BaTiSe3 (Amm2)

BaTiSe3 was modelled from SrTiS3 (Amm2; itself made from BaTiO3 by substitution) by replacing Sr by Ba, then replacing S by Se.

We optimised the atoms and lattice with plane-wave PBE in VASP, keeping the symmetry. For comparison we relaxed it with the machine-learned potential SevenNet-l3i5.

Computing times, on virtual CPUs of a shared server
Method | k-points | One run
PBE (VASP) | 8×7×7 | 4 min on 1 CPU
TPSS (VASP) | 8×7×7 | 11 min on 2 CPUs
SevenNet-l3i5 | n/a | under 1 s on 1 CPU
One run is the wall time to compute the 5-atom cell from scratch, at fixed geometry with those k-points, plus any analysis of its bands, orbitals and charges, which differs between methods.

A machine-learned potential finds that this structure, once disturbed, distorts and gains at least 25 meV per atom. The density of states is a broadened average over interpolated bands, and can be 20% or more from the value at the Fermi level itself. The orbitals' densities at the program's own Fermi level add up to more than the PBE density of states. Two such values in three are over 10% too low, and some by half.

The crystal is orthorhombic (Amm2). Its primitive cell in JSON:
{"lattice_angstrom": [[-4.9883, 0.0, 0.0], [0.0, 3.6105, -3.7182], [0.0, -3.6106, -3.7183]], "species": ["Se", "Se", "Se", "Ti", "Ba"], "fractional": [[0.5, 0.5101, 0.0022], [0.5, 0.0022, 0.5102], [0.0, 0.5414, 0.5414], [0.5, 0.459, 0.459], [0.0, 0.0074, 0.0073]]}

Property | PBE | SevenNet-l3i5
Formation energy (eV/atom) | −1.423 | −1.455
Volume per atom (Å³) | 26.79 | 26.62
Bulk modulus (GPa) | n/a | 51
Density of states at E_F (states/eV per atom) | 0.09 | n/a

It has no band gap in PBE, and the states at the Fermi level are mainly Ti d and Se p.

At 0 K, SevenNet-l3i5 finds it unstable, with imaginary vibration in a supercell of 40 atoms (down to 46i cm⁻¹).